Relaxed structures: Rb4CuSi2O7

One point defect at a time was put into Rb4CuSi2O7: Rb vacancy (11-fold site); Rb interstitial. The perfect cell has 28 atoms. Its lattice was held, and the atoms relaxed.

A neutral Rb vacancy (11-fold site) in Rb4CuSi2O7 (P-1), 28-atom cell, spin-polarized, relaxed in r2SCAN:
27
Lattice="-3.4879 3.2229 6.0957 -4.0777 -6.799 -0.0117 4.9896 -3.5538 6.0728" pbc="T T T"
O -4.849 -5.913 1.489
Si -3.577 -4.878 1.625
O -2.651 -5.146 2.967
Si -1.795 -5.428 4.348
O -1.346 -6.947 4.417
Rb -4.4 -2.929 4.381
Rb 1.84 -2.777 4.42
O -0.544 -4.337 4.463
O -3.648 -0.198 4.643
Rb 1.406 -6.669 4.742
O -2.614 -4.844 5.665
O 3.617 -4.804 5.72
Cu 0.876 -10.278 6.002
Cu -1.262 -3.588 6.067
O -6.217 -2.226 6.412
O 0.114 -2.378 6.543
Rb -1.83 -7.188 7.348
Rb -3.891 -0.428 7.4
O 1.028 -6.891 7.639
Rb -4.561 -4.376 7.65
O -2.049 -2.826 7.632
Si -0.778 -1.768 7.797
O -1.143 -0.23 7.809
Rb 1.986 -4.262 7.994
O 0.067 -2.1 9.174
Si 0.991 -2.22 10.543
O 2.168 -1.06 10.525

A neutral Rb vacancy (11-fold site) in Rb4CuSi2O7 (P-1), 28-atom cell, spin-polarized, relaxed in PBEsol (doubtful):
27
Lattice="-3.4435 3.2151 6.0782 -4.0467 -6.7756 -0.0274 4.9845 -3.5472 6.0898" pbc="T T T"
O -4.823 -5.905 1.475
Si -3.549 -4.856 1.608
O -2.602 -5.123 2.942
Si -1.752 -5.412 4.336
O -1.312 -6.943 4.403
Rb -4.349 -2.933 4.358
Rb 1.855 -2.779 4.42
O -0.49 -4.326 4.458
O -3.604 -0.218 4.622
Rb 1.407 -6.649 4.763
O -2.585 -4.822 5.652
O 3.615 -4.8 5.761
Cu 0.898 -10.252 6.009
Cu -1.221 -3.572 6.058
O -6.152 -2.215 6.363
O 0.17 -2.375 6.548
Rb -1.786 -7.159 7.301
Rb -3.807 -0.431 7.356
O 1.034 -6.858 7.645
Rb -4.494 -4.346 7.635
O -2.026 -2.802 7.613
Si -0.742 -1.754 7.792
O -1.094 -0.203 7.806
Rb 1.985 -4.247 7.997
O 0.082 -2.097 9.19
Si 1.026 -2.225 10.55
O 2.204 -1.054 10.535

A neutral Rb interstitial in Rb4CuSi2O7 (P-1), 28-atom cell, spin-polarized, relaxed in r2SCAN:
29
Lattice="-3.4879 3.2229 6.0957 -4.0777 -6.799 -0.0117 4.9896 -3.5538 6.0728" pbc="T T T"
Si -3.694 -5.051 1.676
Rb -0.736 -1.653 3.102
O -3.215 -5.579 3.17
O -0.823 -4.393 3.535
Si -1.882 -5.382 4.212
O -3.229 -0.232 4.238
Rb -4.362 -2.858 4.299
O -1.408 -6.892 4.538
O -6.586 -4.403 4.513
Rb 2.137 -2.817 4.598
Rb 1.379 -6.679 4.833
Rb -0.722 0.524 5.427
O -2.547 -4.695 5.574
Cu -1.338 -3.367 5.998
Cu -3.424 3.142 6.034
O -0.105 -2.026 6.42
O -6.135 -2.386 6.615
Rb -3.771 -0.857 7.008
Rb -1.721 -7.031 7.345
O 4.034 -2.707 7.369
Rb 1.489 -4.231 7.552
O 1.09 -7.019 7.717
Si -0.727 -1.664 7.933
Rb -4.175 -4.128 7.966
O -1.168 -0.111 8.009
O -1.822 -2.772 8.303
O 0.596 -1.848 8.928
Si 1.281 -2.255 10.357
O 0.294 -1.869 11.634

A neutral Rb interstitial in Rb4CuSi2O7 (P-1), 28-atom cell, spin-polarized, relaxed in PBEsol:
29
Lattice="-3.4435 3.2151 6.0782 -4.0467 -6.7756 -0.0274 4.9845 -3.5472 6.0898" pbc="T T T"
Si -3.665 -5.043 1.671
Rb -0.759 -1.622 3.126
O -3.203 -5.587 3.176
O -0.839 -4.316 3.496
Si -1.848 -5.349 4.201
O -3.187 -0.251 4.217
Rb -4.299 -2.861 4.283
O -1.328 -6.852 4.524
O -6.5 -4.39 4.492
Rb 2.148 -2.796 4.586
Rb 1.42 -6.701 4.847
Rb -0.707 0.526 5.448
O -2.521 -4.682 5.584
Cu -1.31 -3.364 6.001
Cu -3.385 3.128 6.015
O -0.08 -2.026 6.392
O -6.049 -2.383 6.591
Rb -3.708 -0.834 6.994
Rb -1.657 -7.01 7.301
O 4.021 -2.717 7.38
Rb 1.508 -4.219 7.547
O 1.107 -6.996 7.729
Si -0.686 -1.663 7.925
Rb -4.116 -4.099 7.95
O -1.122 -0.101 8.007
O -1.78 -2.776 8.322
O 0.673 -1.848 8.889
Si 1.322 -2.256 10.345
O 0.308 -1.861 11.608
